Relaxed structures: Cd4Se3Te

In Cd4Se3Te, every Cd atom was replaced by Zn, Hg or Pb. Each began in the structure of Cd4Se3Te, and the atoms and the lattice relaxed within its symmetry.

Cd4Se3Te (Pmm2), relaxed in r2SCAN:
{"group": "Pmm2", "cell": {"a": 4.417, "b": 8.835, "c": 6.219}, "sites": [["Cd", "1a", 0, 0, 0.9944], ["Cd", "1b", 0, 0.5, 0.0311], ["Cd", "2h", 0.5, 0.2616, 0.5311], ["Se", "1d", 0.5, 0.5, 0.2715], ["Se", "2g", 0, 0.2582, 0.7724], ["Te", "1c", 0.5, 0, 0.2727]]}

Cd4Se3Te (Pmm2), relaxed in r2SCAN+D3(BJ):
{"group": "Pmm2", "cell": {"a": 4.393, "b": 8.787, "c": 6.182}, "sites": [["Cd", "1a", 0, 0, 0.9938], ["Cd", "1b", 0, 0.5, 0.0315], ["Cd", "2h", 0.5, 0.2616, 0.5312], ["Se", "1d", 0.5, 0.5, 0.2715], ["Se", "2g", 0, 0.2584, 0.7724], ["Te", "1c", 0.5, 0, 0.2727]]}

Zn4Se3Te (Pmm2), relaxed in r2SCAN:
{"group": "Pmm2", "cell": {"a": 4.092, "b": 8.184, "c": 5.761}, "sites": [["Se", "1d", 0.5, 0.5, 0.272], ["Se", "2g", 0, 0.2582, 0.7724], ["Te", "1c", 0.5, 0, 0.2724], ["Zn", "1a", 0, 0, 0.9943], ["Zn", "1b", 0, 0.5, 0.0307], ["Zn", "2h", 0.5, 0.2628, 0.5313]]}

Zn4Se3Te (Pmm2), relaxed in r2SCAN+D3(BJ):
{"group": "Pmm2", "cell": {"a": 4.069, "b": 8.139, "c": 5.727}, "sites": [["Se", "1d", 0.5, 0.5, 0.2718], ["Se", "2g", 0, 0.2584, 0.7724], ["Te", "1c", 0.5, 0, 0.2725], ["Zn", "1a", 0, 0, 0.9937], ["Zn", "1b", 0, 0.5, 0.0309], ["Zn", "2h", 0.5, 0.2629, 0.5314]]}

Hg4Se3Te (Pmm2), relaxed in r2SCAN:
{"group": "Pmm2", "cell": {"a": 4.443, "b": 8.892, "c": 6.271}, "sites": [["Hg", "1a", 0, 0, 0.9932], ["Hg", "1b", 0, 0.5, 0.0343], ["Hg", "2h", 0.5, 0.2581, 0.5298], ["Se", "1d", 0.5, 0.5, 0.2739], ["Se", "2g", 0, 0.2583, 0.7726], ["Te", "1c", 0.5, 0, 0.2704]]}

Hg4Se3Te (Pmm2), held on the lattice of Cd4Se3Te, relaxed in r2SCAN:
{"group": "Pmm2", "cell": {"a": 4.418, "b": 8.836, "c": 6.22}, "sites": [["Hg", "1a", 0, 0, 0.9919], ["Hg", "1b", 0, 0.5, 0.0355], ["Hg", "2h", 0.5, 0.2577, 0.5301], ["Se", "1d", 0.5, 0.5, 0.2742], ["Se", "2g", 0, 0.2588, 0.7726], ["Te", "1c", 0.5, 0, 0.2698]]}

Hg4Se3Te (Pmm2), held on the lattice of Cd4Se3Te, relaxed in PBEsol:
{"group": "Pmm2", "cell": {"a": 4.377, "b": 8.756, "c": 6.164}, "sites": [["Hg", "1a", 0, 0, 0.9932], ["Hg", "1b", 0, 0.5, 0.0342], ["Hg", "2h", 0.5, 0.2582, 0.5301], ["Se", "1d", 0.5, 0.5, 0.2737], ["Se", "2g", 0, 0.2583, 0.7725], ["Te", "1c", 0.5, 0, 0.2704]]}
